Relaxed structures from a DFT study of Si (Fd-3m) with Al on 3.12% of the Si sites (1.5×10²¹ cm⁻³); periodic array of neutral dopants, at the undoped r2SCAN lattice

They can include metastable forms, forms that only their symmetry keeps from distorting, and reference structures, such as a clean host or a free molecule. Many lattices were held, and may come from another functional.

A doped cell (AlSi31), relaxed in r2SCAN on the undoped crystal's lattice:
{"group": "I-43m", "cell": {"a": 10.889}, "sites": [["Al", "2a", 0, 0, 0], ["Si", "6b", 0, 0, 0.5], ["Si", "8c", 0.1284, 0.1284, 0.8716], ["Si", "24g", 0.0009, 0.251, 0.749], ["Si", "24g", 0.1241, 0.1241, 0.3747]]}
